Crystal record: Hf6Ga2N (Fm-3m)

This crystal was built from Hf6In2N (Fm-3m) by replacing In by Ga.

The geometry is from r2SCAN (VASP, 520 eV cutoff) under symmetry constraints. Single-point runs followed with the hybrid HSE06 (VASP). Values from PBEsol (VASP) and the machine-learned potential PET-OMat-S follow a separate relaxation.

Computing times, on virtual CPUs of a shared Intel Xeon server
Method | k-points | One run
r2SCAN (VASP) | 6×6×6 | 3.9 min on 1 CPU
PBEsol (VASP) | 6×6×6 | 1.9 min on 1 CPU
rMS-RPBEl (VASP) | 6×6×6 | 2.6 min on 2 CPUs
SCAN (VASP) | 6×6×6 | 3.1 min on 6 CPUs
HSE06 (VASP) | 6×6×6 | 25 min on 16 CPUs
PET-OMat-S | n/a | under 1 s on 1 CPU
One run is the wall time to compute the 9-atom cell from scratch, at fixed geometry with those k-points, plus any analysis of its bands, orbitals and charges, which differs between methods. HSE06 (VASP) takes its exact exchange from every second k-point along each axis.

r2SCAN: This metal's shear constants change too much with the k-mesh or smearing to give. HSE06 tends to make a metal's bands too wide and its moments too large, so a GGA is often nearer to measurement. The density of states is a broadened average over interpolated bands, and can be 20% or more from the value at the Fermi level itself.

data_Hf6Ga2N
_symmetry_space_group_name_H-M 'Fm-3m'
_symmetry_Int_Tables_number 225
_cell_length_a 8.683
_cell_length_b 8.683
_cell_length_c 8.683
_cell_angle_alpha 90
_cell_angle_beta 90
_cell_angle_gamma 90
loop_
_atom_site_label
_atom_site_fract_x
_atom_site_fract_y
_atom_site_fract_z
N1 0 0 0
Ga1 0.25 0.25 0.25
Hf1 0 0 0.2553

At 0 K, PBEsol finds no imaginary vibration at the zone centre, though PET-OMat-S finds a vibration that is very soft or unstable.

Property | r2SCAN | HSE06 | PBEsol | PET-OMat-S
Formation energy (eV/atom) | −0.613 | n/a | −0.627 | −0.577
Volume per atom (Å³) | 18.18 | n/a | 17.84 | 18.50
Bulk modulus (GPa) | 142 | n/a | 143 | 132
Density of states within 0.4 eV of E_F (states/eV per atom) | 0.71 | 0.58 | 0.75 | n/a
Shear modulus (GPa) | n/a | n/a | 45 | 41
Debye temperature from elasticity (K) | n/a | n/a | 241 | 232

It has no band gap in r2SCAN, and the states at the Fermi level are mainly Hf d. It has none in HSE06 either.